Relaxed structures: LaNi2SnP

The outermost plane of La on both faces of a (100) film of LaNi2SnP was replaced by Y, Ce or Nd. The film has 25 atoms in its cell. They relaxed, at the in-plane lattice that an earlier step gave it.

A (100) film of LaNi2SnP, about 11 Å thick (on the ordered crystal's own axes), relaxed in PBEsol:
25
Lattice="4.2584 0 0 0 9.673 0 0 0 21.5166" pbc="T T F"
Sn 0 1.37 6.291
P 2.129 4.886 6.436
La 0 6.979 6.585
Ni 0 4.03 6.705
Ni 2.129 0.211 6.86
La 2.129 2.589 8.535
Ni 0 9.662 8.508
Ni 2.129 5.668 8.633
P 0 4.846 8.729
Sn 2.129 8.267 8.699
Sn 0 1.275 10.758
Ni 0 3.897 10.758
P 2.129 4.743 10.758
La 0 7.009 10.758
Ni 2.129 9.651 10.758
P 0 4.846 12.788
Sn 2.129 8.267 12.817
Ni 2.129 5.668 12.884
La 2.129 2.589 12.981
Ni 0 9.662 13.008
Ni 2.129 0.211 14.657
Ni 0 4.03 14.812
La 0 6.979 14.932
P 2.129 4.886 15.081
Sn 0 1.37 15.226

A (100) film of LaNi2SnP, about 11 Å thick (on the ordered crystal's own axes), relaxed in r2SCAN:
25
Lattice="4.2584 0 0 0 9.673 0 0 0 21.5166" pbc="T T F"
Sn 0 1.321 6.195
P 2.129 4.907 6.351
La 0 7.025 6.484
Ni 0 4.044 6.641
Ni 2.129 0.17 6.765
Ni 0 0.008 8.475
La 2.129 2.572 8.479
Ni 2.129 5.655 8.592
P 0 4.837 8.677
Sn 2.129 8.287 8.664
Sn 0 1.268 10.758
Ni 0 3.921 10.758
P 2.129 4.751 10.758
La 0 7.015 10.758
Ni 2.129 9.636 10.758
P 0 4.837 12.839
Ni 2.129 5.655 12.925
Sn 2.129 8.287 12.853
Ni 0 0.008 13.042
La 2.129 2.572 13.038
Ni 2.129 0.17 14.751
Ni 0 4.044 14.875
La 0 7.025 15.032
P 2.129 4.907 15.165
Sn 0 1.321 15.322

A (100) film of LaNi2SnP, about 11 Å thick (on the ordered crystal's own axes), with Y for the outermost La, relaxed in PBEsol:
25
Lattice="4.2584 0 0 0 9.673 0 0 0 21.9367" pbc="T T F"
Sn 0 1.427 6.498
P 2.129 4.964 6.649
Ni 0 4.085 6.913
Y 0 6.883 7.031
Ni 2.129 0.245 7.055
La 2.129 2.582 8.742
Ni 0 9.638 8.657
Ni 2.129 5.662 8.867
Sn 2.129 8.266 8.878
P 0 4.822 8.965
Sn 0 1.23 10.968
Ni 0 3.861 10.968
P 2.129 4.721 10.968
La 0 7.017 10.968
Ni 2.129 9.617 10.968
P 0 4.822 12.971
Ni 2.129 5.662 13.069
Sn 2.129 8.266 13.059
La 2.129 2.582 13.195
Ni 0 9.638 13.28
Ni 2.129 0.245 14.882
Y 0 6.883 14.906
Ni 0 4.085 15.023
P 2.129 4.964 15.288
Sn 0 1.427 15.439

A (100) film of LaNi2SnP, about 11 Å thick (on the ordered crystal's own axes), with Y for the outermost La, relaxed in r2SCAN:
25
Lattice="4.2584 0 0 0 9.673 0 0 0 21.9367" pbc="T T F"
Sn 0 1.371 6.402
P 2.129 4.996 6.567
Ni 0 4.103 6.853
Ni 2.129 0.196 6.955
Y 0 6.923 6.957
Ni 0 9.654 8.621
La 2.129 2.562 8.679
Ni 2.129 5.649 8.829
Sn 2.129 8.289 8.846
P 0 4.814 8.914
Sn 0 1.224 10.968
Ni 0 3.89 10.968
P 2.129 4.732 10.968
La 0 7.023 10.968
Ni 2.129 9.606 10.968
P 0 4.814 13.022
Ni 2.129 5.649 13.108
Sn 2.129 8.289 13.09
La 2.129 2.562 13.258
Ni 0 9.654 13.316
Ni 2.129 0.196 14.981
Y 0 6.923 14.98
Ni 0 4.103 15.083
P 2.129 4.996 15.37
Sn 0 1.371 15.535

A (100) film of LaNi2SnP, about 11 Å thick (on the ordered crystal's own axes), with Ce for the outermost La, spin-polarized, relaxed in PBEsol:
25
Lattice="4.2584 0 0 0 9.673 0 0 0 21.9367" pbc="T T F"
Sn 0 1.397 6.499
P 2.129 4.945 6.635
Ni 0 4.063 6.906
Ce 0 6.909 6.915
Ni 2.129 0.213 7.051
La 2.129 2.584 8.74
Ni 0 9.646 8.692
P 0 4.834 8.946
Ni 2.129 5.666 8.855
Sn 2.129 8.267 8.891
Sn 0 1.262 10.968
Ni 0 3.891 10.968
P 2.129 4.739 10.968
La 0 7.014 10.968
Ni 2.129 9.635 10.968
P 0 4.834 12.99
Sn 2.129 8.267 13.045
Ni 2.129 5.666 13.082
La 2.129 2.584 13.197
Ni 0 9.646 13.245
Ni 2.129 0.213 14.886
Ni 0 4.063 15.031
Ce 0 6.909 15.022
P 2.129 4.945 15.302
Sn 0 1.397 15.438
